Tetragonal TaNbRh6 from first principles

TaNbRh6 was derived from TaNbCo6 (P4/mmm; itself made from NbCo3 by substitution) by replacing Co by Rh.

Method
PBEsol: plane-wave DFT (VASP), gave the structure
PET-OMat-S: machine-learned potential, relaxed for itself

Computing times, on virtual CPUs of a shared server
Method | k-points | One run
PBEsol (VASP) | 10×10×5 | 3.6 min on 2 CPUs
PET-OMat-S | n/a | under 1 s on 1 CPU
One run is the wall time to compute the 8-atom cell from scratch, at fixed geometry with those k-points, plus any analysis of its bands, orbitals and charges, which differs between methods.

The density of states is a broadened average over interpolated bands, and can be 20% or more from the value at the Fermi level itself.

Properties
Method | Formation energy (eV/atom) | Volume per atom (Å³) | Bulk modulus (GPa) | Density of states at E_F (states/eV per atom)
PBEsol | −0.584 | 14.21 | n/a | 0.54
PET-OMat-S | −0.557 | 14.78 | 246 | n/a

It has no band gap in PBEsol, and the states at the Fermi level are mainly Rh d.

Stability
At 0 K, PET-OMat-S finds no imaginary vibration in a supercell of 32 atoms.

Structure
The crystal is tetragonal (P4/mmm). Its primitive cell in JSON:
{"lattice_angstrom": [[0.0, 3.8452, 0.0], [0.0, 0.0, 3.8452], [7.6896, 0.0, 0.0]], "species": ["Rh", "Rh", "Rh", "Rh", "Rh", "Rh", "Nb", "Ta"], "fractional": [[0.5, 0.0, 0.2499], [0.0, 0.5, 0.2499], [0.5, 0.5, 0.0], [0.5, 0.0, 0.7501], [0.0, 0.5, 0.7501], [0.5, 0.5, 0.5], [0.0, 0.0, 0.5], [0.0, 0.0, 0.0]]}